Relaxed structures: Mo4Pd5Pt3

In Mo4Pd5Pt3, every Mo atom was replaced by V or W. Each began in the structure of Mo4Pd5Pt3, and the atoms and the lattice relaxed within its symmetry.

Mo4Pd5Pt3 (C2), relaxed in SOGGA (VASP):
{"group": "C2", "cell": {"a": 9.068, "b": 8.173, "c": 4.761, "beta": 99.48}, "sites": [["Mo", "2a", 0, 0.7547, 0], ["Mo", "2b", 0, 0.2519, 0.5], ["Mo", "4c", 0.249, 0.2473, 0.2491], ["Pd", "2a", 0, 0.417, 0], ["Pd", "2b", 0, 0.5863, 0.5], ["Pd", "2b", 0, 0.9146, 0.5], ["Pd", "4c", 0.2493, 0.5839, 0.2494], ["Pt", "2a", 0, 0.0873, 0], ["Pt", "4c", 0.2494, 0.4129, 0.748]]}

V4Pd5Pt3 (C2), relaxed in PBEsol (VASP):
{"group": "C2", "cell": {"a": 8.947, "b": 8.238, "c": 4.629, "beta": 100.98}, "sites": [["Pd", "2a", 0, 0.4154, 0], ["Pd", "2b", 0, 0.5895, 0.5], ["Pd", "2b", 0, 0.9123, 0.5], ["Pd", "4c", 0.2494, 0.5857, 0.2492], ["Pt", "2a", 0, 0.0909, 0], ["Pt", "4c", 0.2496, 0.4088, 0.7481], ["V", "2a", 0, 0.7561, 0], ["V", "2b", 0, 0.2524, 0.5], ["V", "4c", 0.2479, 0.2473, 0.2498]]}

V4Pd5Pt3 (C2), relaxed in SOGGA (VASP):
{"group": "C2", "cell": {"a": 8.918, "b": 8.203, "c": 4.617, "beta": 100.91}, "sites": [["Pd", "2a", 0, 0.4155, 0], ["Pd", "2b", 0, 0.5891, 0.5], ["Pd", "2b", 0, 0.9125, 0.5], ["Pd", "4c", 0.2495, 0.5856, 0.2492], ["Pt", "2a", 0, 0.0905, 0], ["Pt", "4c", 0.2497, 0.4092, 0.7482], ["V", "2a", 0, 0.7558, 0], ["V", "2b", 0, 0.2523, 0.5], ["V", "4c", 0.248, 0.2474, 0.2498]]}

W4Pd5Pt3 (C2), relaxed in PBEsol (VASP):
{"group": "C2", "cell": {"a": 9.144, "b": 8.2, "c": 4.787, "beta": 99.75}, "sites": [["Pd", "2a", 0, 0.4176, 0], ["Pd", "2b", 0, 0.5868, 0.5], ["Pd", "2b", 0, 0.9146, 0.5], ["Pd", "4c", 0.2491, 0.5836, 0.2494], ["Pt", "2a", 0, 0.0879, 0], ["Pt", "4c", 0.2491, 0.4124, 0.7476], ["W", "2a", 0, 0.7548, 0], ["W", "2b", 0, 0.2519, 0.5], ["W", "4c", 0.249, 0.2473, 0.2492]]}

W4Pd5Pt3 (C2), relaxed in SOGGA (VASP):
{"group": "C2", "cell": {"a": 9.115, "b": 8.174, "c": 4.773, "beta": 99.73}, "sites": [["Pd", "2a", 0, 0.4175, 0], ["Pd", "2b", 0, 0.5866, 0.5], ["Pd", "2b", 0, 0.9147, 0.5], ["Pd", "4c", 0.2492, 0.5836, 0.2494], ["Pt", "2a", 0, 0.0877, 0], ["Pt", "4c", 0.2492, 0.4126, 0.7477], ["W", "2a", 0, 0.7545, 0], ["W", "2b", 0, 0.2518, 0.5], ["W", "4c", 0.2491, 0.2474, 0.2493]]}
